Computed properties of ZrW4Ti3Si8 (Pm)

The starting structure is that of TiSi (Pnma), with 1/2 of the Ti replaced by W and 1/8 of the Ti replaced by Zr in one ordered arrangement.

Structure relaxed by PBE in a DFT program. Also run on that structure: r2SCAN. Relaxed separately: the machine-learned potential MACE-MPA-0.

Computing times, on virtual CPUs of a shared Intel Xeon (Granite Rapids) server
Method | k-points | One run
PBE | 6×9×4 | 1.9 min on 16 CPUs
r2SCAN | 6×9×4 | 4 min on 8 CPUs
MACE-MPA-0 | n/a | under 1 s on 1 CPU
One run is the wall time to compute the 16-atom cell from scratch, at fixed geometry with those k-points, plus any analysis of its bands, orbitals and charges, which differs between methods.

The density of states is a broadened average over interpolated bands, and can be 20% or more from the value at the Fermi level itself. The spins were started parallel, and another order may lie lower.

The crystal is monoclinic, Pm (No. 6), with a = 6.114 Å, b = 4.004 Å, c = 9.768 Å, β = 90.6°. Its sites are Si 1a (0.564, 0, 0.423), 1b (0.462, 1/2, 0.073), 1b (0.946, 1/2, 0.176), 1a (0.031, 0, 0.318), 1a (0.547, 0, 0.927), 1b (0.474, 1/2, 0.572), 1b (0.946, 1/2, 0.683), 1a (0.034, 0, 0.829); Ti 1b (0.323, 1/2, 0.317), 1a (0.174, 0, 0.070), 1a (0.677, 0, 0.684); Zr 1a (0.180, 0, 0.570); W 1a (0.675, 0, 0.175), 1b (0.824, 1/2, 0.429), 1b (0.325, 1/2, 0.821), 1b (0.818, 1/2, 0.931).

Property | PBE | MACE-MPA-0 | r2SCAN
Formation energy (eV/atom) | −0.371 | −0.390 | n/a
Spin moment per atom (μB) | 0.01 | n/a | 0.03
Volume per atom (Å³) | 14.94 | 14.69 | n/a
Bulk modulus (GPa) | n/a | 171 | n/a
Density of states within 0.4 eV of E_F (states/eV per atom) | 0.62 | n/a | 0.55

It has no band gap in PBE, and the states at the Fermi level are mainly W d and Ti d.

At 0 K, MACE-MPA-0 finds it unstable, with imaginary vibration in a supercell of 64 atoms (down to 93i cm⁻¹).